Crystal record: CrCo3 (Pmmn)

This crystal was derived from CrRu3 (Pmmn) by replacing Ru by Co.

Structure relaxed by PBEsol in our DFT code. Also run on that structure: LDA (VASP). Relaxed separately: the machine-learned potential MACE-MPA-0.

Computing times, on virtual CPUs of a shared AMD EPYC server
Method | k-points | One run
PBEsol (our DFT code) | 9×7×9 | 83 s on 1 CPU
LDA (VASP) | 9×7×9 | not given
MS-B86bl (VASP) | 9×7×9 | not given
r2SCAN (our DFT code) | 9×7×9 | 97 s on 1 CPU
MACE-MPA-0 | n/a | under 1 s on 1 CPU
One run is the wall time to compute the 8-atom cell from scratch, at fixed geometry with those k-points, plus any analysis of its bands, orbitals and charges, which differs between methods.

The density of states is a broadened average over interpolated bands, and can be 20% or more from the value at the Fermi level itself. The spins were started parallel, and another order may lie lower.

The crystal is orthorhombic (Pmmn). Its primitive cell in extended XYZ format, in Å:
8
Lattice="3.9006 0 0 0 4.9078 0 0 0 4.257" pbc="T T T"
Cr 1.95 2.454 0.704
Cr 0 0 3.553
Co 1.95 0 0.721
Co 0 2.454 3.536
Co 1.95 3.676 2.846
Co 0 3.685 1.411
Co 1.95 1.232 2.846
Co 0 1.222 1.411

Formation energy (eV/atom): MACE-MPA-0 gives 0.026
Spin moment per atom (μB): LDA gives 0.23
Volume per atom (Å³): MACE-MPA-0 gives 10.66
Bulk modulus (GPa): MACE-MPA-0 gives 222
Density of states at E_F (states/eV per atom): LDA gives 1.14

At 0 K, PBEsol finds no imaginary vibration at the zone centre.